Relaxed structures: SnSi2O6

Hydrostatic pressure was applied to SnSi2O6. The atoms and the lattice relaxed at each pressure.

SnSi2O6 (C2), at 1.5 GPa, relaxed in r2SCAN (VASP):
{"group": "C2", "cell": {"a": 9.077, "b": 4.755, "c": 5.614, "beta": 90.47}, "sites": [["O", "4c", 0.0664, 0.6847, 0.7442], ["O", "4c", 0.1536, 0.2106, 0.1335], ["O", "4c", 0.2264, 0.1065, 0.5855], ["Si", "4c", 0.2277, 0.7755, 0.6557], ["Sn", "2a", 0, 0.4454, 0]]}

SnSi2O6 (C2), at 1.5 GPa, relaxed in PBE (Quantum ESPRESSO):
{"group": "C2", "cell": {"a": 9.19, "b": 4.856, "c": 5.69, "beta": 90.68}, "sites": [["O", "4c", 0.0691, 0.6868, 0.7467], ["O", "4c", 0.1511, 0.2175, 0.1337], ["O", "4c", 0.2264, 0.0965, 0.5787], ["Si", "4c", 0.2298, 0.7726, 0.656], ["Sn", "2a", 0, 0.4534, 0]]}

SnSi2O6 (C2), at 3 GPa, relaxed in r2SCAN (VASP):
{"group": "C2", "cell": {"a": 8.95, "b": 4.69, "c": 5.572, "beta": 90.22}, "sites": [["O", "4c", 0.0612, 0.6849, 0.7404], ["O", "4c", 0.1568, 0.2028, 0.1318], ["O", "4c", 0.2253, 0.115, 0.5908], ["Si", "4c", 0.2255, 0.7778, 0.6554], ["Sn", "2a", 0, 0.439, 0]]}

SnSi2O6 (C2), at 6 GPa, relaxed in r2SCAN (VASP):
{"group": "C2", "cell": {"a": 8.652, "b": 4.609, "c": 5.522, "beta": 90.9}, "sites": [["O", "4c", 0.0504, 0.3153, 0.2649], ["O", "4c", 0.1636, 0.8072, 0.8703], ["O", "4c", 0.2201, 0.873, 0.4034], ["Si", "4c", 0.2212, 0.2178, 0.3459], ["Sn", "2a", 0, 0.5735, 0]]}
